Trigonal ScYAl2O6 from first principles

This crystal was modelled from LaYAl2O6 (R32; itself made from LaAlO3 by substitution) by replacing La by Sc.

Method
Structure relaxed by PBE in the program VASP. Also run on that structure: SCAN (VASP). Relaxed separately: the machine-learned potential MACE-MPA-0.

Computing times, on virtual CPUs of a shared server
Method | k-points | One run
PBE (VASP) | 6×6×6 | 2 min on 1 CPU
SCAN (VASP) | 6×6×6 | 7.1 min on 1 CPU
MACE-MPA-0 | n/a | under 1 s on 1 CPU
One run is the wall time to compute the 10-atom cell from scratch, at fixed geometry with those k-points, plus any analysis of its bands, orbitals and charges, which differs between methods.

A machine-learned potential finds that this structure, once disturbed, distorts and gains at least 57 meV per atom. In SCAN, the conduction edge lies off the points of symmetry and was only roughly located, which at times puts the electron mass 10% or more off.

Properties
Band gap (eV): PBE gives 4.00, SCAN gives 4.50
Formation energy (eV/atom): PBE gives −3.230, MACE-MPA-0 gives −3.364
Volume per atom (Å³): PBE gives 10.05, MACE-MPA-0 gives 10.03
Harmonic-mean electron mass (m_e): SCAN gives 3.106
Harmonic-mean hole mass (m_e): PBE gives 0.94, SCAN gives 0.95

In PBE the valence edge is mainly O p; the conduction edge is mainly Sc d.

Stability
At 0 K, MACE-MPA-0 finds it unstable, with imaginary vibration at the zone centre (down to 214i cm⁻¹).

Structure
data_ScYAl2O6
_symmetry_space_group_name_H-M 'R32'
_symmetry_Int_Tables_number 155
_cell_length_a 5.237
_cell_length_b 5.237
_cell_length_c 12.69
_cell_angle_alpha 90
_cell_angle_beta 90
_cell_angle_gamma 120
loop_
_atom_site_label
_atom_site_fract_x
_atom_site_fract_y
_atom_site_fract_z
O1 0 0.4197 0
O2 0 0.602 0.5
Al1 0 0 0.251
Y1 0 0 0
Sc1 0 0 0.5

Y has 3 O at 2.20 Å; Sc has 3 O at 2.08 Å; Al has 6 O at 1.89 to 1.93 Å.